Relaxed structures: Ti2Pd2Au2InAl

One point defect at a time was put into Ti2Pd2Au2InAl: Al-on-Pd antisite; In-on-Pd antisite; Au-on-In antisite. The perfect cell has 32 atoms. Its lattice was held, and the atoms relaxed.

Ti2Pd2Au2InAl (P-4m2), relaxed in PBEsol:
{"group": "P-4m2", "cell": {"a": 4.379, "c": 6.736}, "sites": [["Al", "1d", 0, 0, 0.5], ["Au", "2g", 0, 0.5, 0.7347], ["In", "1b", 0.5, 0.5, 0], ["Pd", "2g", 0, 0.5, 0.2752], ["Ti", "1a", 0, 0, 0], ["Ti", "1c", 0.5, 0.5, 0.5]]}

A neutral Al-on-Pd antisite in Ti2Pd2Au2InAl (P-4m2), 32-atom cell, relaxed in r2SCAN:
32
Lattice="0 8.8297 0 -8.8297 0 0 4.4149 4.4149 6.7494" pbc="T T T"
Ti -4.415 4.44 0.039
In -6.612 6.622 0.027
In -2.218 6.622 0.027
Ti -4.415 8.805 0.039
Al 0 2.207 1.754
Au -6.748 4.348 1.796
Au -2.082 4.348 1.796
Pd -4.415 6.622 1.833
Au -6.748 8.896 1.796
Au -2.082 8.896 1.796
Pd -4.415 2.207 1.861
Pd 0 6.622 1.905
Al -4.415 4.421 3.333
Ti -6.572 6.622 3.339
Ti -2.258 6.622 3.339
Al -4.415 8.824 3.333
Ti -6.579 11.037 3.418
Ti -2.251 11.037 3.418
Al 0 4.451 3.47
Al 0 8.793 3.47
Pd -2.229 4.429 4.883
Pd 2.229 4.429 4.883
Au 0 6.622 4.909
Pd -2.229 8.816 4.883
Pd 2.229 8.816 4.883
Au 0 11.037 4.929
Au -4.415 6.622 5.017
Au -4.415 11.037 4.994
Ti -4.415 4.394 6.716
In -2.123 6.622 6.693
In 2.123 6.622 6.693
Ti -4.415 8.851 6.716

A neutral Al-on-Pd antisite in Ti2Pd2Au2InAl (P-4m2), 32-atom cell, relaxed in PBEsol:
32
Lattice="0 8.759 0 -8.759 0 0 4.3795 4.3795 6.7358" pbc="T T T"
Ti -4.379 4.404 0.038
In -6.566 6.569 0.025
In -2.193 6.569 0.025
Ti -4.379 8.734 0.038
Al 0 2.19 1.733
Au -6.69 4.315 1.793
Au -2.069 4.315 1.793
Pd -4.379 6.569 1.807
Au -6.69 8.824 1.793
Au -2.069 8.824 1.793
Pd -4.379 2.19 1.852
Pd 0 6.569 1.895
Al -4.379 4.393 3.327
Ti -6.51 6.569 3.333
Ti -2.249 6.569 3.333
Al -4.379 8.746 3.327
Ti -6.534 10.949 3.411
Ti -2.225 10.949 3.411
Al 0 4.414 3.464
Al 0 8.724 3.464
Pd -2.211 4.392 4.887
Pd 2.211 4.392 4.887
Au 0 6.569 4.887
Pd -2.211 8.747 4.887
Pd 2.211 8.747 4.887
Au 0 10.949 4.929
Au -4.379 6.569 5.029
Au -4.379 10.949 4.961
In -2.095 6.569 6.68
In 2.095 6.569 6.68
Ti -4.379 8.793 6.701
Ti -4.379 13.105 6.701

A neutral In-on-Pd antisite in Ti2Pd2Au2InAl (P-4m2), 32-atom cell, relaxed in r2SCAN:
32
Lattice="0 8.8297 0 -8.8297 0 0 4.4149 4.4149 6.7494" pbc="T T T"
Ti -4.415 4.441 0.02
In -6.607 6.622 0.023
In -2.223 6.622 0.023
Ti -4.415 8.803 0.02
In 0 2.207 1.705
Au -6.665 4.385 1.799
Au -2.165 4.385 1.799
Pd -4.415 6.622 1.834
Au -6.665 8.86 1.799
Au -2.165 8.86 1.799
Pd -4.415 2.207 1.872
Pd 0 6.622 1.904
Al -4.415 4.433 3.364
Ti -6.569 6.622 3.356
Ti -2.26 6.622 3.356
Al -4.415 8.811 3.364
Ti -6.559 11.037 3.434
Ti -2.27 11.037 3.434
Al 0 4.473 3.459
Al 0 8.772 3.459
Pd -2.207 4.427 4.89
Pd 2.207 4.427 4.89
Au 0 6.622 4.884
Pd -2.207 8.817 4.89
Pd 2.207 8.817 4.89
Au 0 11.037 4.944
Au -4.415 6.622 5.046
Au -4.415 11.037 4.979
In -2.078 6.622 6.679
In 2.078 6.622 6.679
Ti -4.415 8.91 6.697
Ti -4.415 13.164 6.697

A neutral In-on-Pd antisite in Ti2Pd2Au2InAl (P-4m2), 32-atom cell, relaxed in PBEsol:
32
Lattice="0 8.759 0 -8.759 0 0 4.3795 4.3795 6.7358" pbc="T T T"
Ti -4.379 4.405 0.019
In -6.563 6.569 0.02
In -2.196 6.569 0.02
Ti -4.379 8.733 0.019
In 0 2.19 1.688
Au -6.61 4.351 1.797
Au -2.149 4.351 1.797
Pd -4.379 6.569 1.804
Au -6.61 8.788 1.797
Au -2.149 8.788 1.797
Pd -4.379 2.19 1.865
Pd 0 6.569 1.897
Al -4.379 4.406 3.358
Ti -6.507 6.569 3.35
Ti -2.252 6.569 3.35
Al -4.379 8.733 3.358
Ti -6.518 10.949 3.424
Ti -2.241 10.949 3.424
Al 0 4.432 3.451
Al 0 8.707 3.451
Pd -2.191 4.39 4.894
Pd 2.191 4.39 4.894
Au 0 6.569 4.863
Pd -2.191 8.748 4.894
Pd 2.191 8.748 4.894
Au -4.379 10.949 4.944
Au 0 10.949 4.941
Au -4.379 6.569 5.055
In -2.053 6.569 6.667
In 2.053 6.569 6.667
Ti -4.379 8.848 6.685
Ti -4.379 13.05 6.685

A neutral Au-on-In antisite in Ti2Pd2Au2InAl (P-4m2), 32-atom cell, relaxed in r2SCAN:
{"group": "I-4m2", "cell": {"a": 8.83, "c": 13.499}, "sites": [["Al", "8g", 0.2497, 0.2497, 0.5], ["Au", "2d", 0, 0.5, 0.75], ["Au", "8i", 0, 0.249, 0.8834], ["Au", "8i", 0, 0.2515, 0.3809], ["In", "2c", 0, 0.5, 0.25], ["In", "4e", 0, 0, 0.2498], ["Pd", "8i", 0, 0.2467, 0.6104], ["Pd", "8i", 0, 0.2511, 0.112], ["Ti", "2a", 0, 0, 0], ["Ti", "2b", 0, 0, 0.5], ["Ti", "4f", 0, 0.5, 0.5019], ["Ti", "8h", 0.2429, 0.2571, 0.75]]}

A neutral Au-on-In antisite in Ti2Pd2Au2InAl (P-4m2), 32-atom cell, relaxed in PBEsol:
{"group": "I-4m2", "cell": {"a": 8.759, "c": 13.472}, "sites": [["Al", "8h", 0.2497, 0.2503, 0.75], ["Au", "2a", 0, 0, 0], ["Au", "8i", 0, 0.2487, 0.6311], ["Au", "8i", 0, 0.2503, 0.1334], ["In", "2b", 0, 0, 0.5], ["In", "4f", 0, 0.5, 0.0004], ["Pd", "8i", 0, 0.2491, 0.3631], ["Pd", "8i", 0, 0.2526, 0.8618], ["Ti", "2c", 0, 0.5, 0.25], ["Ti", "2d", 0, 0.5, 0.75], ["Ti", "4e", 0, 0, 0.2485], ["Ti", "8g", 0.243, 0.243, 0]]}
